Relaxed structures: Al2TaNbO8

Biaxial strain was applied to Al2TaNbO8 in the (001) plane. Positive strain is tensile. Indices refer to the conventional cell of the ordered crystal (Cm). The atoms and the rest of the lattice relaxed, so that the only stress is the imposed one.

Al2TaNbO8 (Cm), +1.2% biaxial strain in the (001) plane, relaxed in PBEsol:
{"group": "Cm", "cell": {"a": 12.299, "b": 3.82, "c": 6.425, "beta": 107.91}, "sites": [["Al", "2a", 0.2024, 0, 0.8209], ["Al", "2a", 0.298, 0.5, 0.1768], ["Nb", "2a", 0.3949, 0.5, 0.7686], ["O", "2a", 0.0566, 0, 0.863], ["O", "2a", 0.1412, 0.5, 0.202], ["O", "2a", 0.1423, 0, 0.525], ["O", "2a", 0.2385, 0.5, 0.859], ["O", "2a", 0.2612, 0, 0.142], ["O", "2a", 0.3578, 0.5, 0.4758], ["O", "2a", 0.3585, 0, 0.7978], ["O", "2a", 0.4434, 0.5, 0.1394], ["Ta", "2a", 0.1052, 0, 0.2297]]}

Al2TaNbO8 (Cm), +2.4% biaxial strain in the (001) plane, relaxed in PBEsol:
{"group": "Cm", "cell": {"a": 12.445, "b": 3.865, "c": 6.39, "beta": 108.07}, "sites": [["Al", "2a", 0.2035, 0, 0.8212], ["Al", "2a", 0.2972, 0.5, 0.1766], ["Nb", "2a", 0.395, 0.5, 0.7712], ["O", "2a", 0.0558, 0, 0.8609], ["O", "2a", 0.1405, 0.5, 0.2012], ["O", "2a", 0.1436, 0, 0.5246], ["O", "2a", 0.2399, 0.5, 0.8597], ["O", "2a", 0.2599, 0, 0.1411], ["O", "2a", 0.3565, 0.5, 0.4762], ["O", "2a", 0.359, 0, 0.7986], ["O", "2a", 0.4441, 0.5, 0.1415], ["Ta", "2a", 0.105, 0, 0.2271]]}

Al2TaNbO8 (Cm), +3.6% biaxial strain in the (001) plane, relaxed in PBEsol:
{"group": "Cm", "cell": {"a": 12.591, "b": 3.911, "c": 6.357, "beta": 108.23}, "sites": [["Al", "2a", 0.205, 0, 0.8214], ["Al", "2a", 0.296, 0.5, 0.1766], ["Nb", "2a", 0.3953, 0.5, 0.7738], ["O", "2a", 0.0549, 0, 0.8589], ["O", "2a", 0.1399, 0.5, 0.2003], ["O", "2a", 0.1448, 0, 0.5243], ["O", "2a", 0.2413, 0.5, 0.8605], ["O", "2a", 0.2584, 0, 0.1403], ["O", "2a", 0.3554, 0.5, 0.4765], ["O", "2a", 0.3595, 0, 0.7994], ["O", "2a", 0.4449, 0.5, 0.1434], ["Ta", "2a", 0.1047, 0, 0.2246]]}

Al2TaNbO8 (Cm), +3.6% biaxial strain in the (001) plane, other dimensions held, relaxed in PBEsol:
{"group": "Cm", "cell": {"a": 12.591, "b": 3.911, "c": 6.484, "beta": 108.35}, "sites": [["Al", "2a", 0.2036, 0, 0.82], ["Al", "2a", 0.2973, 0.5, 0.1775], ["Nb", "2a", 0.3947, 0.5, 0.771], ["O", "2a", 0.0545, 0, 0.8606], ["O", "2a", 0.141, 0.5, 0.2021], ["O", "2a", 0.1442, 0, 0.5226], ["O", "2a", 0.2415, 0.5, 0.8621], ["O", "2a", 0.2581, 0, 0.1388], ["O", "2a", 0.3561, 0.5, 0.4783], ["O", "2a", 0.3584, 0, 0.7976], ["O", "2a", 0.4454, 0.5, 0.1421], ["Ta", "2a", 0.1054, 0, 0.2272]]}
